Relaxed structures: La3Cr2N6

In La3Cr2N6, the spins of the Cr atoms were started parallel, alternating in sign from one plane of Cr to the next, or absent. The atoms, the lattice and the sizes of the moments relaxed in each state.

La3Cr2N6 (I4/mmm), spins ferromagnetic, relaxed in r2SCAN (VASP):
{"group": "I4/mmm", "cell": {"a": 3.856, "c": 20.037}, "sites": [["Cr", "4e", 0, 0, 0.3979], ["La", "2a", 0, 0, 0], ["La", "4e", 0, 0, 0.1799], ["N", "4e", 0, 0, 0.3059], ["N", "8g", 0, 0.5, 0.086]]}

La3Cr2N6 (I4/mmm), spins ferromagnetic, relaxed in PBEsol (Quantum ESPRESSO):
{"group": "I4/mmm", "cell": {"a": 3.804, "c": 19.81}, "sites": [["Cr", "4e", 0, 0, 0.3982], ["La", "2a", 0, 0, 0], ["La", "4e", 0, 0, 0.1792], ["N", "4e", 0, 0, 0.307], ["N", "8g", 0, 0.5, 0.0871]]}

La3Cr2N6 (started in I4/mmm), spins alternating (110) planes, relaxed in r2SCAN (VASP):
{"group": "Cmmm", "cell": {"a": 5.472, "b": 19.968, "c": 5.466}, "sites": [["Cr", "4i", 0, 0.3965, 0], ["Cr", "4j", 0, 0.1036, 0.5], ["La", "2a", 0, 0, 0], ["La", "2c", 0, 0.5, 0.5], ["La", "4i", 0, 0.178, 0], ["La", "4j", 0, 0.322, 0.5], ["N", "4i", 0, 0.3063, 0], ["N", "4j", 0, 0.1937, 0.5], ["N", "16r", 0.25, 0.0867, 0.25]]}

La3Cr2N6 (started in I4/mmm), spins alternating (110) planes, relaxed in PBEsol (Quantum ESPRESSO):
{"group": "Fmmm", "cell": {"a": 5.382, "b": 5.383, "c": 19.786}, "sites": [["Cr", "8i", 0, 0, 0.3977], ["La", "4a", 0, 0, 0], ["La", "8i", 0, 0, 0.1788], ["N", "8i", 0, 0, 0.3071], ["N", "16j", 0.25, 0.25, 0.0871]]}

La3Cr2N6 (I4/mmm), no spin, relaxed in r2SCAN (VASP):
{"group": "I4/mmm", "cell": {"a": 3.844, "c": 19.95}, "sites": [["Cr", "4e", 0, 0, 0.3971], ["La", "2a", 0, 0, 0], ["La", "4e", 0, 0, 0.1783], ["N", "4e", 0, 0, 0.3068], ["N", "8g", 0, 0.5, 0.087]]}

La3Cr2N6 (I4/mmm), no spin, relaxed in PBEsol (Quantum ESPRESSO):
{"group": "I4/mmm", "cell": {"a": 3.806, "c": 19.776}, "sites": [["Cr", "4e", 0, 0, 0.3977], ["La", "2a", 0, 0, 0], ["La", "4e", 0, 0, 0.1787], ["N", "4e", 0, 0, 0.3071], ["N", "8g", 0, 0.5, 0.0871]]}
